Relaxed structures: HoAl2

A uniaxial stress strained HoAl2 along [001]. Positive strain is tensile. The atoms and the rest of the lattice relaxed, so that the only stress is the imposed one.

HoAl2 (Fd-3m), spin-polarized, not the ground state, relaxed in PBEsol (VASP):
{"group": "Fd-3m", "origin": 2, "cell": {"a": 7.766}, "sites": [["Al", "16d", 0, 0, 0.5], ["Ho", "8a", 0.125, 0.125, 0.125]]}

HoAl2 (Fd-3m), +2.4% uniaxial strain along [001], spin-polarized, not the ground state, relaxed in PBEsol (VASP):
{"group": "I4_1/amd", "origin": 2, "cell": {"a": 5.47, "c": 7.952}, "sites": [["Al", "8d", 0, 0, 0.5], ["Ho", "4a", 0, 0.25, 0.875]]}

HoAl2 (Fd-3m), +3.6% uniaxial strain along [001], spin-polarized, not the ground state, relaxed in PBEsol (VASP):
{"group": "I4_1/amd", "origin": 2, "cell": {"a": 5.46, "c": 8.045}, "sites": [["Al", "8d", 0, 0, 0.5], ["Ho", "4a", 0, 0.25, 0.875]]}

HoAl2 (Fd-3m), +3.6% uniaxial strain along [001], other dimensions held, spin-polarized, not the ground state, relaxed in PBEsol (VASP):
{"group": "I4_1/amd", "origin": 2, "cell": {"a": 5.491, "c": 8.045}, "sites": [["Al", "8d", 0, 0, 0.5], ["Ho", "4a", 0, 0.25, 0.875]]}
